Relaxed structures: Sc3Zn2Ga

Films of Sc3Zn2Ga with (110) faces were cut to different thicknesses. Each has the bulk's composition, and bare surfaces. The in-plane lattice was held at the bulk's, and all atoms relaxed.

Sc3Zn2Ga (P4/mmm), relaxed in PBEsol:
{"group": "P4/mmm", "cell": {"a": 3.303, "c": 9.905}, "sites": [["Ga", "1d", 0.5, 0.5, 0.5], ["Sc", "1a", 0, 0, 0], ["Sc", "2g", 0, 0, 0.3316], ["Zn", "2h", 0.5, 0.5, 0.1639]]}

Sc3Zn2Ga (P4/mmm), relaxed in r2SCAN+SOC:
{"group": "P4/mmm", "cell": {"a": 3.335, "c": 9.981}, "sites": [["Ga", "1d", 0.5, 0.5, 0.5], ["Sc", "1a", 0, 0, 0], ["Sc", "2g", 0, 0, 0.3317], ["Zn", "2h", 0.5, 0.5, 0.1636]]}

The (110) surface of Sc3Zn2Ga (P4/mmm), 4.7 Å film, relaxed in r2SCAN:
12
Lattice="9.9815 0 0 0 4.7163 0 0 0 15.3346" pbc="T T F"
Ga 4.991 0 6.309
Sc 3.466 2.358 6.379
Sc 6.516 2.358 6.379
Sc 0 2.358 6.562
Zn 1.787 0 6.699
Zn 8.194 0 6.699
Zn 1.787 2.358 8.635
Zn 8.194 2.358 8.635
Sc 0 0 8.772
Sc 3.466 0 8.955
Sc 6.516 0 8.955
Ga 4.991 2.358 9.026

The (110) surface of Sc3Zn2Ga (P4/mmm), 4.7 Å film, relaxed in PBEsol:
12
Lattice="9.9046 0 0 0 4.6712 0 0 0 15.3346" pbc="T T F"
Sc 3.413 2.336 6.344
Sc 6.492 2.336 6.344
Ga 4.952 0 6.44
Sc 0 2.336 6.562
Zn 1.788 0 6.729
Zn 8.116 0 6.729
Zn 1.788 2.336 8.605
Zn 8.116 2.336 8.605
Sc 0 0 8.773
Ga 4.952 2.336 8.895
Sc 3.413 0 8.991
Sc 6.492 0 8.991

The (110) surface of Sc3Zn2Ga (P4/mmm), 4.7 Å film, relaxed in r2SCAN+SOC:
12
Lattice="9.9813 0 0 0 4.716 0 0 0 15.3346" pbc="T T F"
Ga 4.991 0 6.31
Sc 3.465 2.358 6.379
Sc 6.516 2.358 6.379
Sc 0 2.358 6.563
Zn 1.787 0 6.699
Zn 8.194 0 6.699
Zn 1.787 2.358 8.636
Zn 8.194 2.358 8.636
Sc 0 0 8.771
Sc 3.465 0 8.956
Sc 6.516 0 8.956
Ga 4.991 2.358 9.025

The (110) surface of Sc3Zn2Ga (P4/mmm), 7.0 Å film, relaxed in r2SCAN:
18
Lattice="9.9815 0 0 0 4.7163 0 0 0 17.6692" pbc="T T F"
Ga 4.991 0 6.408
Sc 0 2.358 6.465
Sc 3.331 2.358 6.514
Sc 6.65 2.358 6.514
Zn 1.661 0 6.551
Zn 8.321 0 6.551
Sc 0 0 8.835
Sc 3.298 0 8.835
Sc 6.683 0 8.835
Zn 1.589 2.358 8.835
Ga 4.991 2.358 8.835
Zn 8.393 2.358 8.835
Zn 1.661 0 11.118
Zn 8.321 0 11.118
Sc 0 2.358 11.204
Sc 3.331 2.358 11.155
Sc 6.65 2.358 11.155
Ga 4.991 0 11.261

The (110) surface of Sc3Zn2Ga (P4/mmm), 7.0 Å film, relaxed in PBEsol:
18
Lattice="9.9046 0 0 0 4.6712 0 0 0 17.6692" pbc="T T F"
Ga 4.952 0 6.446
Sc 0 2.336 6.495
Sc 3.303 2.336 6.542
Sc 6.602 2.336 6.542
Zn 1.647 0 6.576
Zn 8.257 0 6.576
Sc 0 0 8.835
Sc 3.271 0 8.835
Sc 6.634 0 8.835
Zn 1.579 2.336 8.835
Ga 4.952 2.336 8.835
Zn 8.325 2.336 8.835
Zn 1.647 0 11.093
Zn 8.257 0 11.093
Sc 3.303 2.336 11.128
Sc 6.602 2.336 11.128
Ga 4.952 0 11.223
Sc 0 2.336 11.174

The (110) surface of Sc3Zn2Ga (P4/mmm), 7.0 Å film, relaxed in r2SCAN+SOC:
18
Lattice="9.9813 0 0 0 4.716 0 0 0 17.6692" pbc="T T F"
Ga 4.991 0 6.408
Sc 0 2.358 6.465
Sc 3.331 2.358 6.514
Sc 6.65 2.358 6.514
Zn 1.661 0 6.551
Zn 8.321 0 6.551
Sc 0 0 8.835
Sc 3.298 0 8.835
Sc 6.683 0 8.835
Zn 1.588 2.358 8.835
Ga 4.991 2.358 8.835
Zn 8.393 2.358 8.835
Zn 1.661 0 11.118
Zn 8.321 0 11.118
Sc 0 2.358 11.204
Sc 3.331 2.358 11.155
Sc 6.65 2.358 11.155
Ga 4.991 0 11.261

The (110) surface of Sc3Zn2Ga (P4/mmm), 9.3 Å film, relaxed in r2SCAN:
24
Lattice="9.9815 0 0 0 4.7163 0 0 0 20.0039" pbc="T T F"
Ga 4.991 0 6.379
Sc 3.364 2.358 6.431
Sc 6.618 2.358 6.431
Sc 0 2.358 6.457
Zn 1.679 0 6.565
Zn 8.303 0 6.565
Zn 1.617 2.358 8.775
Ga 4.991 2.358 8.807
Zn 8.365 2.358 8.775
Sc 0 0 8.864
Sc 3.304 0 8.874
Sc 6.678 0 8.874
Sc 0 2.358 11.14
Sc 3.304 2.358 11.13
Sc 6.678 2.358 11.13
Zn 1.617 0 11.228
Ga 4.991 0 11.197
Zn 8.365 0 11.228
Zn 1.679 2.358 13.439
Zn 8.303 2.358 13.439
Sc 0 0 13.547
Sc 3.364 0 13.573
Sc 6.618 0 13.573
Ga 4.991 2.358 13.625

The (110) surface of Sc3Zn2Ga (P4/mmm), 9.3 Å film, relaxed in PBEsol:
24
Lattice="9.9046 0 0 0 4.6712 0 0 0 20.0039" pbc="T T F"
Ga 4.952 0 6.45
Sc 0 2.336 6.48
Sc 3.33 2.336 6.459
Sc 6.575 2.336 6.459
Zn 1.669 0 6.614
Zn 8.236 0 6.614
Zn 1.606 2.336 8.775
Ga 4.952 2.336 8.799
Zn 8.299 2.336 8.775
Sc 0 0 8.88
Sc 3.28 0 8.9
Sc 6.624 0 8.9
Sc 0 2.336 11.124
Sc 3.28 2.336 11.104
Sc 6.624 2.336 11.104
Zn 1.606 0 11.229
Ga 4.952 0 11.204
Zn 8.299 0 11.229
Zn 1.669 2.336 13.389
Zn 8.236 2.336 13.389
Sc 0 0 13.524
Sc 3.33 0 13.545
Sc 6.575 0 13.545
Ga 4.952 2.336 13.554

The (110) surface of Sc3Zn2Ga (P4/mmm), 9.3 Å film, relaxed in r2SCAN+SOC:
24
Lattice="9.9813 0 0 0 4.716 0 0 0 20.0039" pbc="T T F"
Ga 4.991 0 6.379
Sc 3.364 2.358 6.43
Sc 6.617 2.358 6.43
Sc 0 2.358 6.458
Zn 1.679 0 6.565
Zn 8.302 0 6.565
Zn 1.617 2.358 8.777
Ga 4.991 2.358 8.807
Zn 8.365 2.358 8.777
Sc 0 0 8.863
Sc 3.304 0 8.874
Sc 6.677 0 8.874
Sc 0 2.358 11.141
Sc 3.304 2.358 11.13
Sc 6.677 2.358 11.13
Zn 1.617 0 11.227
Ga 4.991 0 11.197
Zn 8.365 0 11.227
Zn 1.679 2.358 13.439
Zn 8.302 2.358 13.439
Sc 0 0 13.546
Sc 3.364 0 13.574
Sc 6.617 0 13.574
Ga 4.991 2.358 13.625
